Relaxed structures: GaGeSb

In GaGeSb, every Ga atom was replaced by Al, Si or Zn. Each began in the structure of GaGeSb, and the atoms and the lattice relaxed within its symmetry.

GaGeSb (P-3m1), relaxed in LDA (VASP):
{"group": "P-3m1", "cell": {"a": 4.188, "c": 10.313}, "sites": [["Ga", "2c", 0, 0, 0.1172], ["Ge", "2d", "1/3", "2/3", 0.4651], ["Sb", "2d", "1/3", "2/3", 0.2101]]}

GaGeSb (P-3m1), relaxed in optPBE-vdW (VASP):
{"group": "P-3m1", "cell": {"a": 4.315, "c": 10.612}, "sites": [["Ga", "2c", 0, 0, 0.1177], ["Ge", "2d", "1/3", "2/3", 0.465], ["Sb", "2d", "1/3", "2/3", 0.2108]]}

GaGeSb (P-3m1), relaxed in HSE12s+SOC (our DFT code):
{"group": "P-3m1", "cell": {"a": 4.238, "c": 10.435}, "sites": [["Ga", "2c", 0, 0, 0.1186], ["Ge", "2d", "1/3", "2/3", 0.4649], ["Sb", "2d", "1/3", "2/3", 0.212]]}

AlGeSb (P-3m1), relaxed in optPBE-vdW (VASP):
{"group": "P-3m1", "cell": {"a": 4.328, "c": 10.704}, "sites": [["Al", "2c", 0, 0, 0.1214], ["Ge", "2d", "1/3", "2/3", 0.4655], ["Sb", "2d", "1/3", "2/3", 0.2135]]}

AlGeSb (P-3m1), relaxed in r2SCAN+SOC (our DFT code):
{"group": "P-3m1", "cell": {"a": 4.262, "c": 10.586}, "sites": [["Al", "2c", 0, 0, 0.1222], ["Ge", "2d", "1/3", "2/3", 0.4657], ["Sb", "2d", "1/3", "2/3", 0.2153]]}

AlGeSb (P-3m1), relaxed in HSE06 (our DFT code):
{"group": "P-3m1", "cell": {"a": 4.26, "c": 10.569}, "sites": [["Al", "2c", 0, 0, 0.1224], ["Ge", "2d", "1/3", "2/3", 0.4657], ["Sb", "2d", "1/3", "2/3", 0.2155]]}

AlGeSb (P-3m1), relaxed in HSE12s+SOC (our DFT code):
{"group": "P-3m1", "cell": {"a": 4.254, "c": 10.569}, "sites": [["Al", "2c", 0, 0, 0.1223], ["Ge", "2d", "1/3", "2/3", 0.4656], ["Sb", "2d", "1/3", "2/3", 0.2159]]}

SiGeSb (P-3m1), unstable to distortion according to a learned potential, relaxed in r2SCAN (our DFT code):
{"group": "P-3m1", "cell": {"a": 3.997, "c": 13.333}, "sites": [["Ge", "2d", "1/3", "2/3", 0.4751], ["Sb", "2d", "1/3", "2/3", 0.1768], ["Si", "2c", 0, 0, 0.087]]}

SiGeSb (P-3m1), unstable to distortion according to a learned potential, relaxed in PBEsol (our DFT code) (doubtful: it relaxed to a cell whose proportions differ from the given one's by over 8%):
{"group": "P-3m1", "cell": {"a": 3.991, "c": 12.135}, "sites": [["Ge", "2d", "1/3", "2/3", 0.4681], ["Sb", "2d", "1/3", "2/3", 0.1946], ["Si", "2c", 0, 0, 0.0951]]}

SiGeSb (P-3m1), unstable to distortion according to a learned potential, relaxed in optPBE-vdW (VASP):
{"group": "P-3m1", "cell": {"a": 4.058, "c": 12.915}, "sites": [["Ge", "2d", "1/3", "2/3", 0.4708], ["Sb", "2d", "1/3", "2/3", 0.1853], ["Si", "2c", 0, 0, 0.0905]]}

SiGeSb (P-3m1), unstable to distortion according to a learned potential, relaxed in r2SCAN+SOC (our DFT code):
{"group": "P-3m1", "cell": {"a": 3.997, "c": 13.329}, "sites": [["Ge", "2d", "1/3", "2/3", 0.4751], ["Sb", "2d", "1/3", "2/3", 0.1768], ["Si", "2c", 0, 0, 0.087]]}

SiGeSb (P-3m1), unstable to distortion according to a learned potential, relaxed in HSE06 (our DFT code):
{"group": "P-3m1", "cell": {"a": 3.995, "c": 13.431}, "sites": [["Ge", "2d", "1/3", "2/3", 0.4746], ["Sb", "2d", "1/3", "2/3", 0.1749], ["Si", "2c", 0, 0, 0.0864]]}

SiGeSb (P-3m1), unstable to distortion according to a learned potential, relaxed in HSE12s+SOC (our DFT code):
{"group": "P-3m1", "cell": {"a": 3.993, "c": 13.358}, "sites": [["Ge", "2d", "1/3", "2/3", 0.4748], ["Sb", "2d", "1/3", "2/3", 0.1753], ["Si", "2c", 0, 0, 0.0868]]}

ZnGeSb (P-3m1), unstable to distortion according to a learned potential, relaxed in LDA (VASP):
{"group": "P-3m1", "cell": {"a": 4.331, "c": 9.332}, "sites": [["Ge", "2d", "1/3", "2/3", 0.4632], ["Sb", "2d", "1/3", "2/3", 0.1803], ["Zn", "2c", 0, 0, 0.1461]]}

ZnGeSb (P-3m1), unstable to distortion according to a learned potential, relaxed in optPBE-vdW (VASP):
{"group": "P-3m1", "cell": {"a": 4.483, "c": 9.737}, "sites": [["Ge", "2d", "1/3", "2/3", 0.4638], ["Sb", "2d", "1/3", "2/3", 0.1856], ["Zn", "2c", 0, 0, 0.1586]]}

ZnGeSb (P-3m1), unstable to distortion according to a learned potential, relaxed in r2SCAN+SOC (our DFT code):
{"group": "P-3m1", "cell": {"a": 4.395, "c": 9.62}, "sites": [["Ge", "2d", "1/3", "2/3", 0.4635], ["Sb", "2d", "1/3", "2/3", 0.1866], ["Zn", "2c", 0, 0, 0.1594]]}

ZnGeSb (P-3m1), unstable to distortion according to a learned potential, relaxed in HSE06 (our DFT code):
{"group": "P-3m1", "cell": {"a": 4.416, "c": 9.736}, "sites": [["Ge", "2d", "1/3", "2/3", 0.463], ["Sb", "2d", "1/3", "2/3", 0.1894], ["Zn", "2c", 0, 0, 0.1671]]}

ZnGeSb (P-3m1), unstable to distortion according to a learned potential, relaxed in HSE12s+SOC (our DFT code):
{"group": "P-3m1", "cell": {"a": 4.418, "c": 9.774}, "sites": [["Ge", "2d", "1/3", "2/3", 0.463], ["Sb", "2d", "1/3", "2/3", 0.1908], ["Zn", "2c", 0, 0, 0.1679]]}

AlGeSb (P-3m1), held on the lattice of GaGeSb, relaxed in optPBE-vdW (VASP):
{"group": "P-3m1", "cell": {"a": 4.315, "c": 10.611}, "sites": [["Al", "2c", 0, 0, 0.1216], ["Ge", "2d", "1/3", "2/3", 0.466], ["Sb", "2d", "1/3", "2/3", 0.2131]]}

AlGeSb (P-3m1), held on the lattice of GaGeSb, relaxed in r2SCAN+SOC (our DFT code):
{"group": "P-3m1", "cell": {"a": 4.235, "c": 10.426}, "sites": [["Al", "2c", 0, 0, 0.1224], ["Ge", "2d", "1/3", "2/3", 0.4663], ["Sb", "2d", "1/3", "2/3", 0.2147]]}

AlGeSb (P-3m1), held on the lattice of GaGeSb, relaxed in HSE06 (our DFT code):
{"group": "P-3m1", "cell": {"a": 4.242, "c": 10.438}, "sites": [["Al", "2c", 0, 0, 0.1226], ["Ge", "2d", "1/3", "2/3", 0.4663], ["Sb", "2d", "1/3", "2/3", 0.2149]]}

AlGeSb (P-3m1), held on the lattice of GaGeSb, relaxed in HSE12s+SOC (our DFT code):
{"group": "P-3m1", "cell": {"a": 4.238, "c": 10.436}, "sites": [["Al", "2c", 0, 0, 0.1225], ["Ge", "2d", "1/3", "2/3", 0.4662], ["Sb", "2d", "1/3", "2/3", 0.2152]]}
